Relaxed structures from a DFT study of H on O's site in GeO2 (P3121)

They can include metastable forms and reference structures, such as a clean host or a free molecule. Learned potentials proposed many of the starting structures, and made any amorphous part.

A periodic cell (Ge54HO107, charge -1), relaxed in r2SCAN:
162
Lattice="7.4813 -4.3193 -11.3487 0 8.6387 -11.3487 7.4813 4.3193 11.3487" pbc="T T T"
O 8.023 5.769 -18.266
O 7.982 2.633 -17.535
Ge 6.312 2.383 -17.044
O 5.685 3.937 -16.512
O 6.136 1.336 -15.629
O 3.597 5.623 -15.559
O 8.74 5.746 -15.509
Ge 7.195 0.024 -15.138
Ge 4.691 4.319 -15.106
Ge 9.72 4.346 -15.114
O 8.688 2.994 -14.688
O 11.188 7.321 -14.633
O 6.143 7.351 -14.617
O 8.215 0.409 -13.754
O 5.724 4.719 -13.73
O 10.754 4.674 -13.717
Ge 8.832 1.976 -13.245
Ge 6.33 6.292 -13.218
Ge 11.356 6.256 -13.236
O 5.572 1.782 -12.76
O 8 6.038 -12.725
O 3.049 6.066 -12.735
O 8.027 2.831 -11.932
O 10.521 6.94 -11.84
O 5.514 7.036 -11.837
Ge 8.858 -1.718 -11.353
Ge 11.335 2.406 -11.364
Ge 6.368 2.582 -11.378
Ge 13.848 6.715 -11.35
Ge 8.852 6.701 -11.33
Ge 3.842 6.8 -11.334
O 8.278 -0.126 -10.957
O 5.645 4.154 -10.967
O 10.72 3.973 -10.86
O 3.19 8.37 -10.884
O 8.254 8.285 -10.839
O 13.191 8.263 -10.837
O 8.665 -2.818 -9.954
O 11.184 1.354 -9.955
O 13.657 5.655 -9.952
O 6.23 1.671 -9.915
O 8.656 5.639 -9.937
O 3.643 5.762 -9.919
Ge 6.926 -0.016 -9.623
Ge 9.686 4.287 -9.457
Ge 4.692 4.404 -9.5
Ge 7.227 8.664 -9.453
Ge 2.179 8.768 -9.485
Ge 12.217 8.553 -9.386
O 8.657 2.956 -9.004
O 3.631 3.09 -8.986
O 11.109 7.24 -8.992
O 6.178 7.341 -8.968
O 1.14 7.426 -8.989
H 6.24 -1.608 -8.678
O 8.072 0.318 -8.158
O 5.705 4.722 -8.085
O 3.225 9.049 -8.085
O 10.686 4.636 -8.044
O 8.23 9.023 -8.044
O 13.195 8.724 -7.925
Ge 8.773 1.814 -7.646
Ge 3.866 2.009 -7.609
Ge 11.316 6.202 -7.57
Ge 1.349 6.343 -7.607
Ge 6.349 6.274 -7.571
Ge 6.345 -2.596 -7.474
O 10.462 1.62 -7.101
O 5.512 1.736 -7.08
O 12.977 5.924 -7.056
O 8.015 6.024 -7.065
O 3.016 6.095 -7.098
O 10.5 -1.654 -6.179
O 8.038 2.607 -6.218
O 12.959 2.606 -6.186
O 3.032 2.667 -6.193
O 10.514 6.93 -6.171
O 5.527 6.976 -6.174
O 5.575 -1.902 -5.998
Ge 8.837 -1.955 -5.66
Ge 11.275 2.349 -5.723
Ge 1.369 2.416 -5.687
Ge 6.377 2.407 -5.697
Ge 8.847 6.699 -5.662
Ge 3.848 6.754 -5.691
Ge 3.876 -1.966 -5.607
O 3.257 -0.372 -5.177
O 8.184 -0.377 -5.218
O 10.694 3.934 -5.208
O 0.71 3.971 -5.201
O 5.75 3.981 -5.2
O 3.231 8.324 -5.191
O 8.231 8.275 -5.178
O 1.198 1.35 -4.29
O 11.149 1.334 -4.273
O 6.183 1.358 -4.285
O 8.673 5.639 -4.259
O 3.678 5.674 -4.303
O 6.184 9.989 -4.268
Ge 2.242 0.027 -3.787
Ge 7.206 0.01 -3.8
Ge 12.214 0.024 -3.777
Ge 4.718 4.34 -3.815
Ge 9.729 4.31 -3.783
Ge 7.224 8.658 -3.779
O 3.681 3.006 -3.321
O 8.701 2.977 -3.273
O 13.656 3.001 -3.285
O 6.181 7.327 -3.298
O 11.134 7.303 -3.277
O 8.665 11.665 -3.292
O 3.244 0.4 -2.384
O 8.232 0.356 -2.399
O 13.251 0.377 -2.389
O 5.715 4.702 -2.4
O 10.754 4.669 -2.386
O 8.236 9.03 -2.38
Ge 8.877 1.906 -1.88
Ge 13.886 1.944 -1.888
Ge 3.861 1.974 -1.893
Ge 11.37 6.243 -1.886
Ge 6.353 6.262 -1.9
Ge 8.863 10.602 -1.896
O 5.54 1.72 -1.415
O 0.596 1.772 -1.383
O 3.027 6.038 -1.413
O 8.025 6.014 -1.411
O 5.549 10.342 -1.402
O 10.531 1.614 -1.341
O 8.048 2.614 -0.49
O 13.035 2.588 -0.478
O 3.077 2.701 -0.497
O 10.528 6.918 -0.485
O 5.531 6.959 -0.504
O 8.035 11.283 -0.492
Ge 11.376 2.328 0.038
Ge 6.367 2.402 -0.014
Ge 8.851 6.7 -0.01
O 10.722 3.903 0.482
O 5.76 3.979 0.475
O 8.223 8.268 0.477
O 6.188 1.354 1.397
O 8.664 5.632 1.383
O 11.285 1.352 1.512
Ge 4.734 4.337 1.871
Ge 9.726 4.321 1.879
Ge 7.224 8.65 1.884
O 3.706 3.001 2.359
O 8.699 2.992 2.398
O 6.185 7.323 2.38
O 10.752 4.742 3.249
O 5.749 4.686 3.274
O 8.251 9.072 3.252
Ge 8.875 1.942 3.806
Ge 3.855 1.967 3.783
Ge 6.344 6.261 3.782
O 5.526 1.708 4.284
O 10.538 1.696 4.315
O 8.021 6.04 4.268
O 8.033 2.643 5.191
Ge 6.357 2.406 5.675
O 5.732 3.975 6.161

A periodic cell (Ge54HO107, atomic moments summing to 0.8 μB), relaxed in r2SCAN:
162
Lattice="7.4813 -4.3193 -11.3487 0 8.6387 -11.3487 7.4813 4.3193 11.3487" pbc="T T T"
O 8.02 5.897 -18.356
O 8.022 2.631 -17.509
Ge 6.35 2.39 -17.02
O 5.717 3.952 -16.517
O 6.167 1.334 -15.615
O 3.65 5.64 -15.584
O 8.693 5.681 -15.567
Ge 7.215 0.01 -15.126
Ge 4.713 4.319 -15.111
Ge 9.717 4.324 -15.121
O 8.682 2.981 -14.658
O 6.163 7.319 -14.624
O 11.175 7.314 -14.629
O 8.232 0.377 -13.729
O 5.727 4.694 -13.715
O 10.731 4.676 -13.718
Ge 8.863 1.944 -13.24
Ge 11.356 6.248 -13.233
Ge 6.351 6.265 -13.22
O 5.555 1.722 -12.751
O 3.052 6.029 -12.734
O 8.023 6.02 -12.731
O 8.041 2.692 -11.866
O 10.532 6.941 -11.833
O 5.531 6.979 -11.826
Ge 6.369 2.463 -11.367
Ge 11.357 2.394 -11.344
Ge 3.857 6.742 -11.333
Ge 8.86 6.706 -11.337
O 8.309 -0.279 -10.924
O 5.713 4.023 -10.88
O 10.728 3.962 -10.851
O 3.207 8.309 -10.862
O 13.19 8.255 -10.863
O 8.245 8.281 -10.844
O 8.666 -2.912 -9.944
O 11.178 1.338 -9.941
O 6.215 1.427 -9.95
O 8.669 5.648 -9.936
O 13.657 5.65 -9.939
O 3.669 5.69 -9.926
Ge 7.219 0.021 -9.536
Ge 9.71 4.314 -9.451
Ge 4.714 4.352 -9.458
Ge 2.204 8.687 -9.456
Ge 7.224 8.643 -9.449
Ge 12.205 8.58 -9.433
O 3.681 3.013 -8.97
O 8.669 2.986 -8.969
O 6.181 7.314 -8.962
O 11.122 7.274 -8.969
O 1.164 7.354 -8.964
H 6.403 -1.305 -8.863
O 8.23 0.361 -8.1
O 5.727 4.695 -8.052
O 3.232 9.021 -8.06
O 10.713 4.662 -8.038
O 13.22 8.854 -8.01
O 8.23 9.006 -8.043
Ge 8.858 1.913 -7.576
Ge 3.878 1.953 -7.57
Ge 11.338 6.231 -7.552
Ge 1.368 6.284 -7.571
Ge 6.365 6.258 -7.557
Ge 6.341 -2.486 -7.537
O 5.545 1.698 -7.072
O 10.533 1.686 -7.073
O 3.041 6.043 -7.08
O 8.035 6.012 -7.062
O 13.011 5.992 -7.062
O 10.514 -1.682 -6.165
O 3.051 2.631 -6.165
O 8.05 2.609 -6.164
O 13.027 2.615 -6.152
O 10.528 6.938 -6.151
O 5.543 6.956 -6.159
O 5.551 -1.774 -6.099
Ge 8.846 -1.952 -5.664
Ge 1.38 2.394 -5.669
Ge 6.376 2.388 -5.673
Ge 11.349 2.381 -5.672
Ge 3.867 6.722 -5.675
Ge 8.855 6.703 -5.658
Ge 3.863 -1.946 -5.639
O 3.234 -0.366 -5.183
O 8.202 -0.379 -5.2
O 0.736 3.957 -5.183
O 5.75 3.961 -5.189
O 10.725 3.953 -5.18
O 3.238 8.29 -5.183
O 8.228 8.274 -5.175
O 1.193 1.341 -4.263
O 6.182 1.335 -4.267
O 11.168 1.337 -4.256
O 8.673 5.643 -4.256
O 3.687 5.655 -4.278
O 6.178 9.975 -4.263
Ge 2.233 0.009 -3.776
Ge 7.217 -0.005 -3.784
Ge 12.214 0.009 -3.765
Ge 4.734 4.328 -3.792
Ge 9.723 4.316 -3.772
Ge 7.219 8.645 -3.773
O 3.7 2.989 -3.305
O 8.692 2.978 -3.28
O 13.652 3.008 -3.261
O 6.18 7.311 -3.288
O 11.153 7.304 -3.281
O 8.668 11.642 -3.283
O 3.257 0.369 -2.382
O 8.244 0.354 -2.389
O 13.229 0.379 -2.365
O 5.737 4.688 -2.382
O 10.735 4.676 -2.369
O 8.233 9.01 -2.374
Ge 3.905 1.933 -1.904
Ge 8.873 1.915 -1.883
Ge 13.87 1.942 -1.871
Ge 11.357 6.249 -1.881
Ge 6.369 6.253 -1.887
Ge 8.863 10.579 -1.886
O 10.541 1.65 -1.365
O 0.586 1.717 -1.395
O 5.577 1.697 -1.409
O 3.052 6.018 -1.395
O 8.042 6.013 -1.395
O 5.549 10.322 -1.402
O 3.104 2.63 -0.492
O 8.06 2.616 -0.479
O 5.55 6.948 -0.485
O 10.537 6.937 -0.476
O 8.038 11.268 -0.483
O 13.057 2.603 -0.438
Ge 1.423 2.442 -0.016
Ge 6.381 2.391 0.004
Ge 11.368 2.363 0.017
Ge 8.861 6.707 0.006
Ge 6.367 11.015 0
O 10.744 3.937 0.497
O 5.752 3.96 0.492
O 8.229 8.273 0.497
O 6.186 1.338 1.408
O 8.679 5.643 1.405
O 11.269 1.375 1.483
Ge 4.736 4.324 1.892
Ge 9.726 4.318 1.893
Ge 7.221 8.641 1.901
O 3.69 2.997 2.38
O 8.692 2.985 2.39
O 6.183 7.309 2.392
O 5.746 4.68 3.297
O 10.766 4.691 3.273
O 8.236 9.026 3.292
Ge 3.865 1.946 3.79
Ge 8.862 1.933 3.799
Ge 6.369 6.249 3.793
O 5.537 1.702 4.283
O 10.531 1.689 4.298
O 8.044 6.014 4.278
O 8.034 2.633 5.192
Ge 6.361 2.393 5.683
O 5.735 3.962 6.176

A periodic cell (Ge54HO107, charge +1), relaxed in r2SCAN:
162
Lattice="7.4813 -4.3193 -11.3487 0 8.6387 -11.3487 7.4813 4.3193 11.3487" pbc="T T T"
O 7.941 5.755 -18.149
Ge 6.264 5.321 -18
O 7.972 2.66 -17.619
Ge 6.355 2.269 -17.092
O 5.782 4.013 -16.663
O 6.178 1.378 -15.603
O 8.726 5.693 -15.487
Ge 7.209 0.005 -15.116
Ge 9.742 4.31 -15.086
Ge 4.705 4.36 -15.121
O 6.179 7.306 -14.658
O 11.174 7.292 -14.65
O 8.679 2.979 -14.648
O 5.802 4.69 -13.807
O 8.224 0.366 -13.728
O 10.771 4.656 -13.699
Ge 8.863 1.931 -13.234
Ge 11.371 6.247 -13.239
Ge 6.39 6.27 -13.245
O 5.575 1.678 -12.752
O 3.06 6.009 -12.783
O 8.047 6.001 -12.742
O 5.54 6.931 -11.852
O 8.046 2.643 -11.843
O 10.543 6.947 -11.842
Ge 8.861 -1.907 -11.359
Ge 3.863 6.696 -11.363
Ge 6.383 2.367 -11.331
Ge 8.875 6.691 -11.34
O 8.205 -0.359 -10.857
O 5.714 3.938 -10.888
O 10.707 3.93 -10.866
O 13.207 8.242 -10.862
O 3.239 8.27 -10.886
O 8.232 8.257 -10.859
O 8.657 -2.974 -9.961
O 11.153 1.317 -9.959
O 3.663 5.632 -9.968
O 8.66 5.626 -9.952
O 13.664 5.628 -9.951
O 6.183 1.327 -9.929
Ge 7.139 -0.094 -9.453
Ge 4.706 4.298 -9.482
Ge 9.665 4.26 -9.481
Ge 2.208 8.636 -9.501
Ge 7.168 8.602 -9.492
Ge 12.22 8.576 -9.446
H 6.238 -1.242 -9.051
O 8.621 2.936 -8.992
O 3.658 2.968 -8.995
O 1.178 7.285 -9.034
O 6.134 7.263 -9.008
O 11.108 7.299 -8.978
O 8.178 0.302 -8.067
O 10.661 4.634 -8.067
O 5.699 4.66 -8.065
O 13.334 8.751 -8.075
O 3.174 8.988 -8.063
O 8.142 8.969 -8.064
Ge 3.832 1.927 -7.578
Ge 8.809 1.867 -7.591
Ge 1.379 6.239 -7.632
Ge 6.33 6.232 -7.585
Ge 11.258 6.207 -7.593
O 5.495 1.67 -7.068
O 10.488 1.656 -7.09
O 12.932 5.939 -7.082
O 3.027 6.02 -7.081
O 8.001 6.001 -7.081
O 10.421 10.259 -7.046
O 5.407 -1.877 -6.164
O 10.463 -1.669 -6.228
O 3.006 2.634 -6.184
O 8.011 2.595 -6.188
O 12.981 2.602 -6.183
O 10.49 6.947 -6.189
O 5.518 6.954 -6.19
Ge 3.702 -1.932 -5.665
Ge 1.331 2.408 -5.698
Ge 6.337 2.389 -5.692
Ge 11.304 2.364 -5.697
Ge 3.85 6.724 -5.683
Ge 8.815 6.7 -5.68
Ge 8.864 -1.949 -5.588
O 8.177 -0.383 -5.2
O 3.178 -0.341 -5.191
O 10.698 3.945 -5.21
O 0.686 3.98 -5.21
O 5.712 3.962 -5.209
O 3.205 8.289 -5.191
O 8.204 8.274 -5.192
O 6.157 1.347 -4.272
O 11.136 1.334 -4.266
O 1.14 1.371 -4.275
O 8.667 5.647 -4.269
O 3.665 5.662 -4.286
O 11.083 9.93 -4.272
O 6.146 9.97 -4.274
Ge 2.177 0.046 -3.77
Ge 7.203 0.027 -3.781
Ge 12.189 0.01 -3.783
Ge 4.708 4.328 -3.801
Ge 9.708 4.309 -3.796
Ge 7.194 8.642 -3.789
O 11.287 7.24 -3.385
O 3.662 2.998 -3.313
O 8.698 2.966 -3.28
O 13.631 3.012 -3.283
O 6.163 7.302 -3.304
O 8.658 11.635 -3.307
O 3.225 0.385 -2.398
O 8.229 0.356 -2.383
O 13.212 0.375 -2.39
O 5.722 4.677 -2.399
O 10.746 4.67 -2.41
O 8.23 9.004 -2.404
Ge 8.873 1.916 -1.871
Ge 13.853 1.935 -1.895
Ge 3.867 1.951 -1.906
Ge 6.361 6.241 -1.905
Ge 11.394 6.224 -1.918
Ge 8.861 10.569 -1.91
O 0.568 1.703 -1.418
O 5.541 1.691 -1.428
O 3.057 5.999 -1.417
O 8.037 5.997 -1.428
O 5.566 10.33 -1.412
O 10.524 1.617 -1.325
O 10.531 6.959 -0.564
O 3.055 2.641 -0.498
O 8.033 2.617 -0.489
O 13.045 2.612 -0.473
O 5.549 6.934 -0.497
O 8.055 11.257 -0.496
Ge 6.354 2.378 -0.017
Ge 11.374 2.364 0.026
Ge 3.875 6.691 -0.011
Ge 8.87 6.689 -0.035
Ge 6.386 11.001 -0.002
O 5.726 3.945 0.473
O 10.736 3.934 0.493
O 8.233 8.25 0.474
O 6.144 1.307 1.373
O 8.681 5.633 1.37
O 11.34 1.41 1.524
Ge 4.704 4.297 1.869
Ge 9.7 4.296 1.881
Ge 7.21 8.597 1.871
O 8.665 2.947 2.338
O 3.663 2.959 2.343
O 6.157 7.279 2.363
O 5.709 4.649 3.28
O 10.697 4.664 3.292
O 8.205 8.987 3.285
Ge 3.826 1.913 3.753
Ge 8.766 1.9 3.754
Ge 6.324 6.223 3.77
O 5.485 1.67 4.277
O 8.002 6.008 4.261
O 7.975 2.631 5.15
Ge 6.31 2.384 5.667
O 5.696 3.959 6.149

A periodic cell (Ge24HO47, charge -1), relaxed in r2SCAN:
72
Lattice="-4.9875 -8.6387 0 -9.9751 0 0 0 0 -11.3487" pbc="T T T"
Ge -8.603 -6.332 -11.298
O -4.276 -4.485 -10.981
O -6.884 -0.116 -10.964
O -9.239 -4.743 -10.879
O -1.774 -0.368 -10.839
O -11.306 -3.01 -9.984
O -6.281 -2.609 -9.986
O -13.805 -7.084 -9.91
O -8.682 -7.309 -9.837
Ge -5.447 -4.14 -9.655
Ge -12.801 -8.469 -9.469
Ge -10.247 -4.321 -9.491
H -6.454 -5.227 -9.39
Ge -2.712 -0.077 -9.347
O -3.823 -1.417 -9.052
O -8.85 -1.183 -9.014
O -11.262 -5.64 -8.943
O -4.444 -3.969 -8.177
O -9.169 -3.882 -8.171
O -11.711 -8.235 -8.102
O -6.755 -8.567 -7.889
Ge -6.079 -6.796 -7.703
Ge -3.712 -2.47 -7.636
Ge -8.651 -2.284 -7.643
Ge -11.09 -6.687 -7.521
O -2.067 -2.795 -7.068
O -6.989 -2.534 -7.134
O -4.427 -7.245 -6.951
O -9.428 -6.961 -7.044
O -11.957 -5.998 -6.151
O -9.516 -1.75 -6.212
O -4.486 -1.717 -6.226
O -6.841 -6.217 -6.069
Ge -8.517 -6.31 -5.663
Ge -3.668 -6.331 -5.691
Ge -1.22 -1.987 -5.741
Ge -6.153 -1.919 -5.711
O -9.197 -4.731 -5.219
O -4.288 -4.729 -5.235
O -6.766 -0.354 -5.178
O -1.766 -0.426 -5.162
O -11.294 -3.042 -4.316
O -6.348 -3.014 -4.335
O -8.832 -7.342 -4.244
O -13.727 -7.224 -4.152
Ge -12.743 -8.617 -3.761
Ge -10.233 -4.359 -3.849
Ge -5.302 -4.349 -3.849
Ge -2.779 -0.022 -3.787
O -3.817 -1.376 -3.365
O -11.241 -5.696 -3.307
O -6.347 -5.647 -3.277
O -8.824 -1.307 -3.323
O -11.719 -8.288 -2.354
O -6.758 -8.29 -2.374
O -9.243 -3.965 -2.429
O -4.324 -3.949 -2.425
Ge -11.113 -6.702 -1.868
Ge -6.119 -6.719 -1.895
Ge -8.654 -2.387 -1.939
Ge -3.699 -2.383 -1.924
O -4.454 -6.92 -1.366
O -2.038 -2.635 -1.401
O -6.976 -2.531 -1.429
O -9.472 -7.028 -1.316
O -4.511 -1.506 -0.624
O -6.948 -6.047 -0.484
O -11.954 -5.894 -0.538
O -9.491 -1.719 -0.537
Ge -6.184 -1.661 -0.105
Ge -3.655 -6.086 -0.02
Ge -1.186 -1.93 -0.026

A periodic cell (Ge24HO47, charge -1), relaxed in r2SCAN:
72
Lattice="-4.9875 -8.6387 0 -9.9751 0 0 0 0 -11.3487" pbc="T T T"
Ge -6.009 -2.086 -11.227
O -1.796 -0.393 -10.942
O -9.184 -4.666 -10.831
O -4.085 -4.676 -10.813
O -6.643 -0.484 -10.817
O -13.721 -7.378 -10.057
O -8.836 -7.342 -10.011
O -11.247 -2.976 -9.959
O -6.165 -3.163 -9.865
Ge -7.715 -8.613 -9.492
Ge -7.697 -0.031 -9.484
Ge -10.221 -4.306 -9.438
Ge -5.168 -4.614 -9.324
O -11.24 -5.655 -8.965
O -8.734 -1.36 -8.97
O -3.8 -1.248 -8.936
H -7.655 -5.783 -8.353
O -6.58 -8.114 -8.261
O -11.742 -8.256 -8.048
O -4.043 -3.951 -8.046
O -9.252 -3.922 -8.012
Ge -6.349 -6.381 -7.773
Ge -3.562 -2.359 -7.584
Ge -11.122 -6.691 -7.531
Ge -8.568 -2.37 -7.536
O -4.626 -6.758 -7.209
O -1.856 -2.445 -7.12
O -9.47 -6.932 -6.982
O -6.907 -2.664 -7.029
O -12.03 -6.004 -6.191
O -4.392 -1.692 -6.157
O -9.355 -1.64 -6.129
O -6.876 -6.102 -6.023
Ge -3.77 -6.219 -5.795
Ge -6.062 -1.92 -5.665
Ge -1.074 -1.828 -5.675
Ge -8.57 -6.234 -5.622
O -4.276 -4.654 -5.152
O -9.21 -4.648 -5.17
O -6.711 -0.342 -5.23
O -1.736 -0.291 -5.154
O -13.841 -7.322 -4.389
O -11.254 -2.914 -4.293
O -8.826 -7.299 -4.222
O -6.272 -2.923 -4.222
Ge -12.734 -8.576 -3.857
Ge -10.209 -4.23 -3.78
Ge -7.73 -8.591 -3.746
Ge -5.266 -4.292 -3.749
O -11.263 -5.554 -3.297
O -8.721 -1.285 -3.268
O -6.348 -5.563 -3.188
O -3.755 -1.304 -3.248
O -11.689 -8.208 -2.475
O -6.687 -8.231 -2.366
O -9.192 -3.885 -2.378
O -4.214 -3.949 -2.371
Ge -11.019 -6.672 -1.959
Ge -3.568 -2.394 -1.87
Ge -8.509 -2.341 -1.866
Ge -6.066 -6.671 -1.841
O -9.333 -6.871 -1.48
O -4.365 -6.873 -1.447
O -1.88 -2.656 -1.429
O -6.868 -2.666 -1.333
O -11.796 -6.065 -0.497
O -9.381 -1.662 -0.484
O -4.374 -1.737 -0.452
O -6.87 -6.064 -0.381
Ge -13.487 -6.224 -0.028
Ge -8.59 -6.24 -0.008
Ge -11.058 -1.935 -0.024

A periodic cell (Ge54HO107, charge -1), relaxed in r2SCAN:
162
Lattice="7.4813 -4.3193 -11.3487 0 8.6387 -11.3487 7.4813 4.3193 11.3487" pbc="T T T"
O 5.865 4.802 -19.604
O 8.05 2.625 -17.501
Ge 6.371 2.409 -17.015
O 5.707 3.954 -16.52
O 8.557 5.618 -15.744
O 6.165 1.33 -15.63
O 3.653 5.632 -15.569
Ge 9.638 4.348 -15.193
Ge 7.207 0.007 -15.121
Ge 4.714 4.308 -15.105
O 11.14 7.336 -14.652
O 8.642 2.997 -14.649
O 6.135 7.324 -14.592
O 10.649 4.718 -13.788
O 8.242 0.372 -13.741
O 5.735 4.667 -13.708
Ge 11.327 6.253 -13.272
Ge 8.855 1.947 -13.242
Ge 6.366 6.234 -13.226
O 8.049 6.019 -12.761
O 5.565 1.615 -12.677
O 3.043 5.984 -12.734
O 10.53 6.948 -11.855
O 8.047 2.591 -11.818
O 5.554 6.892 -11.803
Ge 11.345 2.392 -11.351
Ge 8.862 6.718 -11.354
Ge 3.876 6.659 -11.329
Ge 6.418 2.224 -11.234
O 13.135 8.228 -10.953
O 10.722 3.964 -10.861
O 8.21 8.277 -10.864
O 8.299 -0.361 -10.833
O 5.774 3.823 -10.812
O 3.254 8.228 -10.848
O 8.65 -3.038 -10.043
O 13.637 5.629 -9.971
O 6.255 1.162 -9.857
O 11.165 1.336 -9.949
O 3.704 5.578 -9.947
O 8.686 5.678 -9.941
Ge 2.194 8.615 -9.488
Ge 7.209 8.63 -9.45
Ge 12.216 8.644 -9.495
Ge 4.753 4.256 -9.45
Ge 9.722 4.342 -9.45
Ge 7.247 -0.292 -9.33
O 1.186 7.257 -8.998
O 6.17 7.295 -8.963
O 11.163 7.333 -8.961
O 3.686 2.951 -8.941
O 8.656 3.049 -8.946
H 4.77 -1.542 -8.385
O 8.38 0.356 -8.065
O 10.75 4.709 -8.059
O 3.173 8.999 -8.07
O 5.738 4.663 -8.039
O 8.2 8.992 -8.036
Ge 6.101 -2.085 -7.803
Ge 8.88 1.936 -7.588
Ge 1.368 6.244 -7.566
Ge 6.359 6.236 -7.561
Ge 11.362 6.281 -7.564
Ge 3.865 1.909 -7.531
O 7.828 -2.469 -7.232
O 10.572 1.783 -7.094
O 3.041 5.997 -7.076
O 8.036 6.013 -7.07
O 13.046 6.073 -7.095
O 5.529 1.644 -7.032
O 10.49 10.279 -6.987
O 10.39 -1.717 -6.196
O 8.045 2.62 -6.174
O 5.533 6.933 -6.163
O 10.531 6.951 -6.153
O 5.587 -1.785 -6.053
O 3.034 2.626 -6.147
O 13.045 2.644 -6.145
Ge 8.669 -1.929 -5.808
Ge 1.359 2.38 -5.668
Ge 6.383 2.375 -5.667
Ge 11.36 2.436 -5.669
Ge 3.856 6.701 -5.675
Ge 8.856 6.714 -5.671
Ge 3.903 -1.955 -5.632
O 3.219 -0.386 -5.185
O 8.19 -0.351 -5.169
O 0.727 3.945 -5.177
O 5.744 3.949 -5.194
O 10.732 4.001 -5.163
O 3.22 8.268 -5.201
O 8.21 8.279 -5.189
O 1.172 1.32 -4.268
O 11.151 1.373 -4.272
O 3.681 5.638 -4.276
O 8.669 5.672 -4.258
O 6.149 9.966 -4.275
O 6.167 1.35 -4.241
Ge 2.22 -0.011 -3.785
Ge 7.188 -0.008 -3.771
Ge 12.177 0.03 -3.784
Ge 4.731 4.311 -3.795
Ge 9.715 4.346 -3.762
Ge 7.199 8.642 -3.787
O 3.697 2.972 -3.31
O 8.649 3.02 -3.301
O 13.625 3.021 -3.254
O 6.167 7.304 -3.295
O 8.658 11.621 -3.283
O 11.19 7.275 -3.247
O 3.242 0.348 -2.389
O 8.212 0.372 -2.378
O 13.208 0.383 -2.396
O 5.734 4.679 -2.386
O 8.217 8.994 -2.388
O 10.716 4.678 -2.347
Ge 3.897 1.909 -1.913
Ge 8.833 1.946 -1.912
Ge 13.842 1.94 -1.871
Ge 6.359 6.249 -1.892
Ge 8.859 10.556 -1.89
Ge 11.393 6.226 -1.84
O 10.52 1.726 -1.456
O 0.566 1.724 -1.436
O 5.569 1.678 -1.409
O 3.058 6.038 -1.422
O 8.032 6.01 -1.398
O 5.515 10.284 -1.438
O 3.094 2.604 -0.51
O 8.037 2.63 -0.488
O 5.541 6.942 -0.489
O 10.536 6.924 -0.46
O 8.014 11.239 -0.499
O 13.019 2.57 -0.431
Ge 1.409 2.414 -0.035
Ge 6.364 2.381 0.005
Ge 11.314 2.367 -0.02
Ge 8.857 6.691 0.007
Ge 6.332 10.992 -0.038
O 5.73 3.948 0.495
O 10.722 3.94 0.514
O 8.228 8.26 0.498
O 11.079 1.256 1.325
O 6.171 1.324 1.406
O 8.651 5.625 1.402
Ge 4.707 4.312 1.892
Ge 9.695 4.302 1.907
Ge 7.206 8.633 1.89
O 3.671 2.972 2.358
O 8.675 2.956 2.398
O 6.165 7.302 2.381
O 5.717 4.683 3.295
O 10.666 4.679 3.332
O 8.201 8.997 3.304
Ge 3.783 1.933 3.786
Ge 8.845 1.913 3.819
Ge 6.349 6.251 3.788
O 5.455 1.69 4.289
O 8.024 6.007 4.275
O 7.976 2.633 5.177
Ge 6.306 2.386 5.666
O 5.686 3.959 6.154

A periodic cell (Ge24HO47, charge +1), relaxed in HSE06:
72
Lattice="-4.9875 -8.6387 0 -9.9751 0 0 0 0 -11.3487" pbc="T T T"
Ge -8.568 -6.261 -11.329
O -4.218 -4.696 -10.855
O -6.702 -0.382 -10.857
O -9.174 -4.719 -10.813
O -1.774 -0.423 -10.849
O -13.739 -7.308 -10.011
O -11.239 -3.019 -10.003
O -6.209 -2.978 -10.004
O -8.641 -7.267 -9.899
Ge -5.295 -4.383 -9.504
Ge -10.225 -4.326 -9.479
Ge -7.752 -0.002 -9.524
Ge -2.751 -0.044 -9.467
H -6.191 -5.523 -9.089
O -11.248 -5.645 -9.001
O -8.761 -1.328 -9.026
O -3.826 -1.305 -8.965
O -6.653 -8.401 -8.113
O -11.822 -8.23 -8.095
O -4.312 -3.95 -8.111
O -9.278 -3.901 -8.073
Ge -11.215 -6.686 -7.612
Ge -3.734 -2.407 -7.614
Ge -8.635 -2.35 -7.629
O -2.085 -2.62 -7.061
O -9.607 -6.936 -6.999
O -7.03 -2.591 -7.033
O -4.614 -7.146 -6.771
Ge -6.268 -7.575 -6.681
O -12.082 -5.959 -6.285
O -9.545 -1.628 -6.307
O -7.131 -6.178 -6.17
O -4.529 -1.687 -6.239
Ge -1.163 -1.986 -5.762
Ge -8.803 -6.216 -5.651
Ge -6.166 -1.89 -5.693
Ge -3.661 -6.244 -5.596
O -1.73 -0.254 -5.345
O -4.319 -4.7 -5.18
O -9.312 -4.642 -5.163
O -6.775 -0.344 -5.184
O -8.852 -7.302 -4.28
O -11.25 -2.874 -4.288
O -6.277 -2.926 -4.295
O -13.684 -7.237 -4.171
Ge -7.742 -8.522 -3.793
Ge -5.261 -4.235 -3.787
Ge -12.67 -8.584 -3.748
Ge -10.248 -4.211 -3.743
O -3.628 -1.299 -3.368
O -11.221 -5.559 -3.256
O -6.272 -5.545 -3.251
O -8.715 -1.249 -3.256
O -6.644 -8.156 -2.521
O -4.215 -3.842 -2.455
O -11.621 -8.193 -2.42
O -9.227 -3.832 -2.403
Ge -11.056 -6.641 -1.886
Ge -6.063 -6.623 -1.899
Ge -8.575 -2.306 -1.878
Ge -3.574 -2.321 -1.931
O -9.414 -6.895 -1.362
O -4.428 -6.876 -1.402
O -6.939 -2.579 -1.383
O -1.94 -2.572 -1.411
O -4.448 -1.628 -0.598
O -6.917 -6.058 -0.49
O -11.913 -5.999 -0.519
O -9.442 -1.662 -0.513
Ge -13.561 -6.225 -0.017
Ge -11.08 -1.944 -0.013
Ge -6.067 -1.919 -0.022
